Relaxed structures from a DFT study of Sc on Zn's site in ZnInGaO4 (R3m)

They can include metastable forms and reference structures, such as a clean host or a free molecule. Learned potentials proposed many of the starting structures, and made any amorphous part.

A periodic cell (Ga9In9O36ScZn8, charge +1), relaxed in r2SCAN:
63
Lattice="-4.966 -8.6013 0 4.966 -8.6013 0 -1.6553 -4.7785 8.5883" pbc="T T T"
Sc 0.002 -17.204 0.06
O -0.008 -15.25 0.541
O -3.277 -9.578 0.546
O 3.27 -9.57 0.541
O 1.654 -6.692 0.545
O -1.655 -12.418 0.56
O 1.645 -12.419 0.559
O -0.006 -9.562 0.56
O -1.66 -6.691 0.553
O -0.001 -3.82 0.552
O 0.003 -17.205 2.373
O -1.651 -14.335 2.491
O 1.651 -14.337 2.502
Ga -1.653 -12.422 2.531
Ga 1.652 -12.421 2.526
O -3.31 -11.464 2.505
O 0.001 -11.468 2.514
O 3.311 -11.463 2.498
Ga 0 -9.56 2.531
O -1.658 -8.603 2.503
O 1.657 -8.605 2.494
Ga -1.653 -6.69 2.522
Ga 1.658 -6.691 2.517
O 0.003 -5.735 2.505
Ga 0.002 -3.824 2.522
Ga -0.003 -15.268 2.556
Ga -3.289 -9.569 2.57
Ga 3.289 -9.565 2.558
O -1.63 -18.136 4.477
O -3.299 -15.298 4.463
O -0.007 -15.326 4.475
O -4.973 -12.423 4.473
O -1.659 -12.429 4.477
O 1.665 -12.429 4.475
O 0.001 -9.552 4.478
O -3.336 -9.542 4.489
O -1.66 -6.684 4.472
In -1.663 -14.337 5.546
In 1.646 -14.341 5.514
In -3.315 -11.472 5.548
In -0.003 -11.466 5.539
In 3.311 -11.458 5.517
In 1.651 -8.594 5.546
In 0.011 -5.741 5.503
In -0.004 -17.2 5.605
In -1.654 -8.595 5.55
O -1.667 -16.24 6.62
O -3.327 -13.382 6.604
O 0.004 -13.385 6.596
O -4.977 -10.525 6.618
O -1.664 -10.508 6.604
O 1.661 -10.513 6.598
O -3.306 -7.628 6.619
O -0.006 -7.628 6.605
O -1.656 -4.778 6.631
Zn -1.663 -16.244 8.585
Zn -3.273 -13.371 8.567
Zn -0.05 -13.371 8.561
Zn -4.94 -10.482 8.58
Zn -1.658 -10.513 8.573
Zn 1.618 -10.475 8.563
Zn -3.325 -7.684 8.582
Zn 0.011 -7.683 8.567

A periodic cell (Ga25In25O100ScZn24, charge +1), relaxed in r2SCAN:
175
Lattice="-8.2766 -4.7785 8.5883 0 9.557 8.5883 -8.2766 4.7785 -8.5883" pbc="T T T"
Sc -8.275 4.778 -8.536
O -8.275 4.778 -6.22
Ga -9.957 3.808 -6.03
Ga -6.594 3.808 -6.026
Ga -8.276 6.72 -6.03
O -9.908 3.839 -4.112
O -6.646 3.838 -4.111
O -8.277 6.662 -4.112
In -13.243 1.914 -3.043
In -9.931 1.911 -3.032
In -6.624 1.911 -3.03
In -3.312 1.913 -3.044
In -11.589 4.783 -3.032
In -8.278 4.78 -2.983
In -4.966 4.783 -3.03
In -9.936 7.646 -3.032
In -6.62 7.646 -3.032
In -8.278 10.513 -3.043
O -11.587 2.869 -1.98
O -8.278 2.863 -1.967
O -4.967 2.869 -1.98
O -9.938 5.739 -1.968
O -6.617 5.739 -1.967
O -8.278 8.601 -1.981
Zn -11.584 2.87 -0.009
Zn -8.277 2.865 0.003
Zn -4.969 2.869 -0.008
Zn -9.935 5.737 0.003
Zn -6.619 5.737 0.003
Zn -8.277 8.599 -0.009
O -13.252 1.905 0.552
O -9.936 1.909 0.555
O -6.617 1.909 0.556
O -3.3 1.906 0.551
O -11.593 4.778 0.555
O -8.277 4.78 0.553
O -4.961 4.777 0.556
O -9.933 7.652 0.555
O -6.621 7.652 0.555
O -8.275 10.525 0.552
Ga -11.58 -0.959 2.528
Ga -8.276 -0.953 2.522
Ga -4.973 -0.959 2.528
O -13.243 -0.005 2.497
O -9.931 0.001 2.51
O -6.62 0.001 2.509
O -3.309 -0.005 2.497
Ga -13.244 1.91 2.529
Ga -9.933 1.913 2.526
Ga -6.62 1.912 2.526
Ga -3.309 1.911 2.529
O -14.902 2.869 2.494
O -11.593 2.864 2.503
O -8.276 2.866 2.507
O -4.959 2.863 2.503
O -1.65 2.869 2.496
Ga -14.897 4.787 2.528
Ga -11.587 4.778 2.526
Ga -8.276 4.779 2.525
Ga -4.965 4.777 2.526
Ga -1.655 4.787 2.528
O -13.241 5.734 2.508
O -9.932 5.735 2.506
O -6.62 5.735 2.506
O -3.31 5.734 2.509
Ga -13.24 7.645 2.521
Ga -9.93 7.647 2.526
Ga -6.622 7.646 2.526
Ga -3.312 7.644 2.522
O -11.586 8.601 2.508
O -8.276 8.609 2.503
O -4.966 8.601 2.51
Ga -11.594 10.509 2.528
Ga -8.276 10.515 2.529
Ga -4.959 10.509 2.528
O -9.935 11.472 2.494
O -6.616 11.472 2.497
O -11.592 -0.954 4.478
O -4.962 -0.953 4.478
O -8.277 -0.945 4.473
O -13.25 1.909 4.476
O -9.935 1.914 4.475
O -6.62 1.914 4.476
O -3.305 1.909 4.475
O -14.901 4.776 4.478
O -11.588 4.777 4.475
O -8.277 4.779 4.475
O -4.967 4.777 4.476
O -1.655 4.775 4.478
O -13.235 7.642 4.472
O -9.93 7.648 4.475
O -6.624 7.648 4.475
O -3.319 7.641 4.473
O -11.585 10.518 4.478
O -8.278 10.522 4.476
O -4.97 10.517 4.478
In -8.276 -2.852 5.515
In -9.933 0.006 5.547
In -6.621 0.006 5.547
In -11.587 2.869 5.55
In -8.278 2.87 5.548
In -4.967 2.869 5.55
In -13.239 5.733 5.546
In -9.931 5.734 5.548
In -6.624 5.735 5.549
In -3.315 5.732 5.548
In -14.886 8.595 5.511
In -11.584 8.6 5.546
In -8.277 8.601 5.55
In -4.971 8.6 5.546
In -1.668 8.594 5.514
O -9.926 -1.919 6.605
O -6.629 -1.918 6.605
O -11.587 0.955 6.611
O -8.277 0.954 6.608
O -4.968 0.955 6.611
O -13.245 3.826 6.61
O -9.934 3.824 6.609
O -6.621 3.824 6.609
O -3.31 3.826 6.61
O -14.902 6.701 6.604
O -11.591 6.693 6.608
O -8.278 6.692 6.609
O -4.964 6.692 6.608
O -1.653 6.701 6.605
O -13.254 9.557 6.604
O -9.935 9.559 6.61
O -6.62 9.558 6.61
O -3.301 9.556 6.605
Zn -9.964 -1.863 8.565
Zn -6.588 -1.862 8.565
Zn -11.591 0.965 8.579
Zn -8.277 0.97 8.574
Zn -4.963 0.965 8.578
Zn -13.237 3.816 8.578
Zn -9.93 3.825 8.575
Zn -6.624 3.825 8.575
Zn -3.317 3.816 8.578
Zn -14.871 6.639 8.563
Zn -1.68 6.638 8.565
Zn -11.575 6.684 8.574
Zn -8.277 6.688 8.576
Zn -4.978 6.684 8.574
Zn -13.184 9.561 8.563
Zn -9.923 9.557 8.578
Zn -6.63 9.557 8.579
Zn -3.368 9.561 8.564
O -8.276 -2.826 9.128
O -9.93 0.016 9.146
O -6.623 0.017 9.146
O -11.583 2.87 9.145
O -8.277 2.874 9.148
O -4.972 2.871 9.145
O -13.228 5.728 9.147
O -9.927 5.732 9.148
O -6.626 5.732 9.147
O -3.326 5.729 9.146
O -14.86 8.581 9.126
O -11.574 8.593 9.147
O -8.276 8.597 9.145
O -4.978 8.593 9.146
O -1.691 8.582 9.127
O -8.276 0.96 11.101
Ga -8.276 2.871 11.111
O -9.933 3.822 11.109
O -6.619 3.822 11.11
Ga -9.929 5.733 11.111
Ga -6.624 5.733 11.111
O -11.583 6.688 11.103
O -8.276 6.692 11.108
O -4.969 6.688 11.102
O -8.278 2.876 13.068
O -9.925 5.731 13.069
O -6.629 5.732 13.068
O -8.277 4.78 15.221

A periodic cell (Ga9In9O36ScZn8, charge +1), relaxed in HSE06:
63
Lattice="-4.966 -8.6013 0 4.966 -8.6013 0 -1.6553 -4.7785 8.5883" pbc="T T T"
Sc 0.003 -17.205 0.059
O -0.005 -15.265 0.539
O -3.286 -9.572 0.543
O 3.284 -9.566 0.539
O -1.654 -12.42 0.565
O 1.646 -12.42 0.564
O -0.003 -9.561 0.565
O -1.661 -6.692 0.559
O 1.656 -6.691 0.55
O -0.001 -3.818 0.559
O 0.003 -17.204 2.369
O -1.651 -14.336 2.499
O 1.649 -14.337 2.506
Ga -1.653 -12.423 2.534
Ga 1.651 -12.422 2.53
O -3.31 -11.465 2.512
O 0.001 -11.469 2.52
O 3.309 -11.462 2.504
Ga 0 -9.559 2.534
O -1.658 -8.603 2.511
O 1.658 -8.605 2.501
Ga -1.655 -6.69 2.527
Ga 1.657 -6.691 2.521
O 0.002 -5.735 2.513
Ga 0 -3.823 2.527
Ga -0.004 -15.266 2.557
Ga -3.287 -9.57 2.568
Ga 3.287 -9.566 2.558
O -1.633 -18.139 4.474
O -3.302 -15.296 4.468
O -0.006 -15.32 4.474
O -4.976 -12.424 4.48
O -1.659 -12.427 4.48
O 1.666 -12.43 4.482
O 0 -9.552 4.48
O -3.335 -9.543 4.485
O -1.66 -6.681 4.48
In -1.662 -14.336 5.543
In 1.644 -14.341 5.519
In -3.314 -11.47 5.546
In -0.004 -11.466 5.538
In 3.31 -11.456 5.521
In -1.655 -8.597 5.547
In 1.652 -8.595 5.543
In 0.01 -5.74 5.51
In -0.004 -17.2 5.593
O -1.665 -16.241 6.605
O -3.324 -13.38 6.595
O 0.002 -13.383 6.588
O -4.975 -10.521 6.605
O -1.664 -10.507 6.595
O 1.659 -10.511 6.589
O -3.308 -7.632 6.605
O -0.006 -7.633 6.595
O -1.658 -4.777 6.636
Zn -1.663 -16.243 8.579
Zn -3.272 -13.372 8.564
Zn -0.046 -13.372 8.559
Zn -4.941 -10.482 8.574
Zn -1.659 -10.511 8.572
Zn 1.623 -10.478 8.561
Zn -3.325 -7.684 8.575
Zn 0.012 -7.683 8.564

A periodic cell (Ga9In9O36ScZn8, net moment 1 μB), relaxed in HSE06:
63
Lattice="-4.966 -8.6013 0 4.966 -8.6013 0 -1.6553 -4.7785 8.5883" pbc="T T T"
Sc 0.001 -17.204 0.065
O -0.004 -15.268 0.535
O -3.289 -9.571 0.535
O 3.286 -9.566 0.534
O 1.655 -6.692 0.547
O -1.653 -12.42 0.562
O 1.645 -12.42 0.562
O -0.002 -9.562 0.562
O -1.66 -6.693 0.557
O 0 -3.819 0.556
O 0.001 -17.204 2.368
O -1.653 -14.334 2.494
O 1.648 -14.336 2.506
Ga -1.654 -12.422 2.532
Ga 1.649 -12.42 2.53
O -3.311 -11.463 2.506
O -0.001 -11.467 2.518
O 3.308 -11.461 2.502
Ga -0.001 -9.558 2.532
O -1.66 -8.603 2.505
O 1.656 -8.604 2.497
Ga -1.655 -6.689 2.526
Ga 1.656 -6.69 2.519
O 0 -5.734 2.511
Ga 0 -3.823 2.526
Ga -0.006 -15.267 2.553
Ga -3.29 -9.569 2.563
Ga 3.287 -9.564 2.554
O -1.631 -18.139 4.473
O -3.301 -15.296 4.466
O -0.006 -15.323 4.472
O -4.976 -12.424 4.478
O -1.66 -12.428 4.478
O 1.666 -12.43 4.481
O 0 -9.551 4.479
O -3.336 -9.542 4.483
O -1.661 -6.681 4.478
In -1.662 -14.336 5.549
In 1.646 -14.341 5.524
In -0.004 -11.465 5.544
In 3.31 -11.457 5.527
In 1.652 -8.595 5.549
In 0.01 -5.74 5.514
In -0.003 -17.2 5.604
In -3.314 -11.47 5.551
In -1.655 -8.597 5.553
O -1.665 -16.241 6.609
O -3.325 -13.381 6.598
O 0.004 -13.384 6.59
O -4.976 -10.524 6.609
O -1.663 -10.508 6.597
O 1.661 -10.512 6.592
O -3.305 -7.63 6.61
O -0.005 -7.631 6.598
O -1.654 -4.779 6.65
Zn -1.663 -16.244 8.579
Zn -3.27 -13.371 8.564
Zn -0.045 -13.373 8.559
Zn -4.94 -10.482 8.575
Zn -1.658 -10.512 8.571
Zn 1.623 -10.479 8.561
Zn -3.324 -7.686 8.576
Zn 0.013 -7.684 8.564

A periodic cell (Ga9In9O36ScZn8, charge +1), relaxed in DD-RSH-CAM:
63
Lattice="-4.966 -8.6013 0 4.966 -8.6013 0 -1.6553 -4.7785 8.5883" pbc="T T T"
Sc 0.002 -17.204 0.066
O -0.004 -15.271 0.548
O 3.29 -9.564 0.548
O -1.654 -12.42 0.575
O 1.647 -12.42 0.574
O -3.291 -9.569 0.552
O -0.003 -9.561 0.574
O -1.661 -6.692 0.569
O 1.656 -6.691 0.56
O -0.001 -3.818 0.569
O 0.002 -17.204 2.371
O -1.65 -14.336 2.499
O 1.649 -14.337 2.506
Ga -1.653 -12.423 2.537
Ga 1.652 -12.422 2.534
O -3.31 -11.464 2.512
O 0.002 -11.469 2.519
O 3.309 -11.462 2.504
Ga 0 -9.559 2.537
O -1.659 -8.604 2.511
O 1.659 -8.606 2.501
Ga -1.655 -6.689 2.531
Ga 1.657 -6.691 2.524
O 0.002 -5.735 2.512
Ga 0 -3.823 2.531
Ga -0.003 -15.266 2.56
Ga -3.287 -9.571 2.571
Ga 3.287 -9.567 2.561
O -1.635 -18.141 4.473
O -3.303 -15.296 4.467
O -0.006 -15.318 4.472
O -4.978 -12.425 4.48
O -1.659 -12.427 4.479
O 1.667 -12.431 4.482
O 0 -9.553 4.479
O -3.333 -9.544 4.483
O -1.66 -6.68 4.48
In -1.663 -14.336 5.536
In 1.644 -14.341 5.516
In -3.314 -11.47 5.54
In -0.004 -11.466 5.531
In 3.31 -11.456 5.517
In -1.655 -8.597 5.541
In 1.651 -8.594 5.536
In 0.011 -5.74 5.506
In -0.004 -17.2 5.582
O -1.664 -16.241 6.593
O -3.323 -13.38 6.585
O 0 -13.383 6.577
O -4.975 -10.518 6.594
O -1.664 -10.507 6.584
O 1.659 -10.51 6.578
O -3.31 -7.634 6.594
O -0.005 -7.634 6.586
O -1.658 -4.777 6.635
Zn -1.662 -16.244 8.582
Zn -3.272 -13.373 8.568
Zn -0.045 -13.372 8.564
Zn -4.941 -10.482 8.577
Zn -1.659 -10.511 8.576
Zn 1.625 -10.478 8.565
Zn -3.326 -7.683 8.578
Zn 0.013 -7.683 8.568

A periodic cell (Ga9In9O36ScZn8, net moment 1 μB), relaxed in DD-RSH-CAM:
63
Lattice="-4.966 -8.6013 0 4.966 -8.6013 0 -1.6553 -4.7785 8.5883" pbc="T T T"
Sc 0 -17.203 0.071
O -0.003 -15.275 0.545
O -3.297 -9.566 0.545
O 3.293 -9.563 0.544
O -1.653 -12.42 0.573
O 1.647 -12.421 0.574
O -0.002 -9.562 0.572
O -1.66 -6.693 0.568
O 1.656 -6.692 0.559
O 0 -3.819 0.568
O 0.001 -17.203 2.367
O -1.652 -14.334 2.493
O 1.648 -14.336 2.505
Ga -1.655 -12.422 2.536
Ga 1.649 -12.42 2.534
O -3.311 -11.462 2.506
O -0.001 -11.467 2.517
O 3.307 -11.461 2.501
Ga -0.002 -9.558 2.536
O -1.661 -8.603 2.505
O 1.656 -8.604 2.496
Ga -1.656 -6.689 2.531
Ga 1.656 -6.69 2.524
O 0 -5.734 2.51
Ga -0.001 -3.822 2.531
Ga -0.006 -15.265 2.556
Ga -3.29 -9.569 2.566
Ga 3.285 -9.565 2.558
O -1.633 -18.142 4.471
O -3.303 -15.295 4.466
O -0.004 -15.319 4.47
O -4.978 -12.425 4.479
O -1.66 -12.428 4.477
O 1.668 -12.431 4.481
O 0 -9.552 4.478
O -3.334 -9.543 4.481
O -1.661 -6.679 4.478
In -1.663 -14.337 5.54
In 1.647 -14.341 5.52
In -3.315 -11.472 5.543
In -0.003 -11.466 5.535
In 3.311 -11.459 5.522
In -1.654 -8.595 5.544
In 1.652 -8.593 5.54
In 0.011 -5.741 5.508
In -0.004 -17.2 5.59
O -1.663 -16.242 6.598
O -3.323 -13.381 6.589
O 0.003 -13.385 6.58
O -4.974 -10.52 6.598
O -1.664 -10.507 6.585
O 1.661 -10.511 6.581
O -3.307 -7.634 6.599
O -0.005 -7.632 6.589
O -1.653 -4.78 6.652
Zn -1.662 -16.244 8.582
Zn -3.271 -13.373 8.568
Zn -0.044 -13.374 8.563
Zn -4.941 -10.483 8.578
Zn -1.658 -10.512 8.574
Zn 1.625 -10.479 8.565
Zn -3.324 -7.684 8.579
Zn 0.014 -7.683 8.568
